Relaxed structures: TaSbRh6

A uniaxial stress strained TaSbRh6 along [110]. Positive strain is tensile. The atoms and the rest of the lattice relaxed, so that the only stress is the imposed one.

TaSbRh6 (P4/mmm), relaxed in r2SCAN:
{"group": "P4/mmm", "cell": {"a": 3.894, "c": 7.804}, "sites": [["Rh", "1c", 0.5, 0.5, 0], ["Rh", "1d", 0.5, 0.5, 0.5], ["Rh", "4i", 0, 0.5, 0.2585], ["Sb", "1a", 0, 0, 0], ["Ta", "1b", 0, 0, 0.5]]}

TaSbRh6 (P4/mmm), relaxed in PBEsol:
{"group": "P4/mmm", "cell": {"a": 3.874, "c": 7.766}, "sites": [["Rh", "1c", 0.5, 0.5, 0], ["Rh", "1d", 0.5, 0.5, 0.5], ["Rh", "4i", 0, 0.5, 0.2582], ["Sb", "1a", 0, 0, 0], ["Ta", "1b", 0, 0, 0.5]]}

TaSbRh6 (P4/mmm), relaxed in HSE06:
{"group": "P4/mmm", "cell": {"a": 3.875, "c": 7.755}, "sites": [["Rh", "1c", 0.5, 0.5, 0], ["Rh", "1d", 0.5, 0.5, 0.5], ["Rh", "4i", 0, 0.5, 0.2573], ["Sb", "1a", 0, 0, 0], ["Ta", "1b", 0, 0, 0.5]]}

TaSbRh6 (P4/mmm), -1.2% uniaxial strain along [110], relaxed in r2SCAN:
{"group": "Cmmm", "cell": {"a": 5.441, "b": 5.512, "c": 7.846}, "sites": [["Rh", "2b", 0, 0.5, 0], ["Rh", "2c", 0, 0.5, 0.5], ["Rh", "8m", 0.25, 0.25, 0.2586], ["Sb", "2a", 0, 0, 0], ["Ta", "2d", 0, 0, 0.5]]}

TaSbRh6 (P4/mmm), -1.2% uniaxial strain along [110], relaxed in HSE06:
{"group": "Cmmm", "cell": {"a": 5.415, "b": 5.487, "c": 7.796}, "sites": [["Rh", "2b", 0, 0.5, 0], ["Rh", "2c", 0, 0.5, 0.5], ["Rh", "8m", 0.25, 0.25, 0.2574], ["Sb", "2a", 0, 0, 0], ["Ta", "2d", 0, 0, 0.5]]}

TaSbRh6 (P4/mmm), -2.4% uniaxial strain along [110], relaxed in r2SCAN:
{"group": "Cmmm", "cell": {"a": 5.375, "b": 5.518, "c": 7.888}, "sites": [["Rh", "2b", 0, 0.5, 0], ["Rh", "2c", 0, 0.5, 0.5], ["Rh", "8m", 0.25, 0.25, 0.2587], ["Sb", "2a", 0, 0, 0], ["Ta", "2d", 0, 0, 0.5]]}

TaSbRh6 (P4/mmm), -2.4% uniaxial strain along [110], relaxed in PBEsol:
{"group": "Cmmm", "cell": {"a": 5.347, "b": 5.488, "c": 7.852}, "sites": [["Rh", "2b", 0, 0.5, 0], ["Rh", "2c", 0, 0.5, 0.5], ["Rh", "8m", 0.25, 0.25, 0.2584], ["Sb", "2a", 0, 0, 0], ["Ta", "2d", 0, 0, 0.5]]}

TaSbRh6 (P4/mmm), -2.4% uniaxial strain along [110], relaxed in HSE06:
{"group": "Cmmm", "cell": {"a": 5.349, "b": 5.493, "c": 7.837}, "sites": [["Rh", "2b", 0, 0.5, 0], ["Rh", "2c", 0, 0.5, 0.5], ["Rh", "8m", 0.25, 0.25, 0.2575], ["Sb", "2a", 0, 0, 0], ["Ta", "2d", 0, 0, 0.5]]}

TaSbRh6 (P4/mmm), -3.6% uniaxial strain along [110], relaxed in r2SCAN:
{"group": "Cmmm", "cell": {"a": 5.308, "b": 5.524, "c": 7.932}, "sites": [["Rh", "2b", 0, 0.5, 0], ["Rh", "2c", 0, 0.5, 0.5], ["Rh", "8m", 0.25, 0.25, 0.2588], ["Sb", "2a", 0, 0, 0], ["Ta", "2d", 0, 0, 0.5]]}

TaSbRh6 (P4/mmm), -3.6% uniaxial strain along [110], relaxed in PBEsol:
{"group": "Cmmm", "cell": {"a": 5.281, "b": 5.493, "c": 7.897}, "sites": [["Rh", "2b", 0, 0.5, 0], ["Rh", "2c", 0, 0.5, 0.5], ["Rh", "8m", 0.25, 0.25, 0.2585], ["Sb", "2a", 0, 0, 0], ["Ta", "2d", 0, 0, 0.5]]}

TaSbRh6 (P4/mmm), -3.6% uniaxial strain along [110], relaxed in HSE06:
{"group": "Cmmm", "cell": {"a": 5.283, "b": 5.499, "c": 7.878}, "sites": [["Rh", "2b", 0, 0.5, 0], ["Rh", "2c", 0, 0.5, 0.5], ["Rh", "8m", 0.25, 0.25, 0.2576], ["Sb", "2a", 0, 0, 0], ["Ta", "2d", 0, 0, 0.5]]}

TaSbRh6 (P4/mmm), -3.6% uniaxial strain along [110], other dimensions held, relaxed in r2SCAN:
{"group": "Cmmm", "cell": {"a": 5.308, "b": 5.507, "c": 7.804}, "sites": [["Rh", "2b", 0, 0.5, 0], ["Rh", "2c", 0, 0.5, 0.5], ["Rh", "8m", 0.25, 0.25, 0.2576], ["Sb", "2a", 0, 0, 0], ["Ta", "2d", 0, 0, 0.5]]}

TaSbRh6 (P4/mmm), -3.6% uniaxial strain along [110], other dimensions held, relaxed in PBEsol:
{"group": "Cmmm", "cell": {"a": 5.281, "b": 5.479, "c": 7.766}, "sites": [["Rh", "2b", 0, 0.5, 0], ["Rh", "2c", 0, 0.5, 0.5], ["Rh", "8m", 0.25, 0.25, 0.2574], ["Sb", "2a", 0, 0, 0], ["Ta", "2d", 0, 0, 0.5]]}

TaSbRh6 (P4/mmm), -3.6% uniaxial strain along [110], other dimensions held, relaxed in HSE06:
{"group": "Cmmm", "cell": {"a": 5.283, "b": 5.481, "c": 7.755}, "sites": [["Rh", "2b", 0, 0.5, 0], ["Rh", "2c", 0, 0.5, 0.5], ["Rh", "8m", 0.25, 0.25, 0.2566], ["Sb", "2a", 0, 0, 0], ["Ta", "2d", 0, 0, 0.5]]}
